Trigonal Ta3Mn8Zn from first principles

The starting structure is a calculated one, made by putting other elements into a structure from the Materials Project or the Crystallography Open Database and relaxing it with the learned potential PET-OMat.

PBEsol: plane-wave DFT (our DFT code), gave the structure
MACE-MPA-0: machine-learned potential, relaxed for itself
r2SCAN: meta-GGA DFT (VASP), at the PBEsol geometry

Computing times, on virtual CPUs of a shared AMD EPYC server
Method | k-points | One run
PBEsol (our DFT code) | 8×8×4 | 2 min on 1 CPU
r2SCAN (VASP) | 8×8×4 | not given
MACE-MPA-0 | n/a | under 1 s on 1 CPU
PBEsol+DMFT (w2dynamics) | 8×8×4 | not given
One run is the wall time to compute the 12-atom cell from scratch, at fixed geometry with those k-points, plus any analysis of its bands, orbitals and charges, which differs between methods. DMFT's k-points and times are for primitive cells, which can have fewer atoms, and one run covers its bands and all the iterations of its loop.

The formation energy's elemental references include antiferromagnetic fcc Mn. The spins were started parallel, and another order may lie lower.

data_Ta3Mn8Zn
_symmetry_space_group_name_H-M 'P3m1'
_symmetry_Int_Tables_number 156
_cell_length_a 4.699
_cell_length_b 4.699
_cell_length_c 7.762
_cell_angle_alpha 90
_cell_angle_beta 90
_cell_angle_gamma 120
loop_
_atom_site_label
_atom_site_fract_x
_atom_site_fract_y
_atom_site_fract_z
Mn1 0.6667 0.3333 0.433
Mn2 0.6667 0.3333 0.9409
Mn3 0.0144 0.5072 0.1901
Mn4 0.3244 0.1622 0.6926
Zn1 0.3333 0.6667 0.8794
Ta1 0 0 0.9985
Ta2 0 0 0.3767
Ta3 0.3333 0.6667 0.5191

At 0 K, MACE-MPA-0 finds no imaginary vibration in a supercell of 48 atoms.

Property | PBEsol | MACE-MPA-0 | r2SCAN
Formation energy (eV/atom) | −0.219 | −0.201 | n/a
Spin moment per atom (μB) | 0.05 | n/a | 0.58
Volume per atom (Å³) | 12.37 | 12.85 | n/a
Bulk modulus (GPa) | n/a | 203 | n/a

It has no band gap in PBEsol, and the states at the Fermi level are mainly Mn d. The hybrid HSE06 in our DFT code has no result, as its electronic state failed the program's own checks. The hybrid HSEsol in our DFT code has no result, as its electronic state failed the program's own checks. Dynamical mean-field theory (PBEsol+DMFT in w2dynamics; U = 6 eV and J = 0.76 eV on Mn d) describes the paramagnet at 600 K. Such results depend on U and J. The paramagnet is a Fermi liquid. It has a mass enhancement of 1.5 and no large unscreened d moment.